Relaxed structures: Cu2SnS3

In Cu2SnS3, every S atom was replaced by O or Te. Each began in the structure of Cu2SnS3, and the atoms and the lattice relaxed within its symmetry.

Cu2SnS3 (Imm2), relaxed in SG4 (VASP):
{"group": "Imm2", "cell": {"a": 3.85, "b": 11.396, "c": 5.323}, "sites": [["Cu", "4d", 0, 0.3297, 0.0007], ["S", "2b", 0, 0.5, 0.7716], ["S", "4d", 0, 0.1782, 0.7237], ["Sn", "2a", 0, 0, 0.9689]]}

Cu2SnO3 (Imm2), unstable to distortion according to a learned potential, relaxed in PBEsol (our DFT code):
{"group": "Imm2", "cell": {"a": 3.4, "b": 10.702, "c": 4.233}, "sites": [["Cu", "4d", 0, 0.296, 0.9981], ["O", "2b", 0, 0.5, 0.2466], ["O", "4d", 0, 0.1524, 0.282], ["Sn", "2a", 0, 0, 0.0039]]}

Cu2SnTe3 (Imm2), relaxed in SG4 (VASP):
{"group": "Imm2", "cell": {"a": 4.327, "b": 12.86, "c": 6.006}, "sites": [["Cu", "4d", 0, 0.33, 0.9993], ["Sn", "2a", 0, 0, 0.9715], ["Te", "2b", 0, 0.5, 0.7811], ["Te", "4d", 0, 0.1814, 0.7191]]}
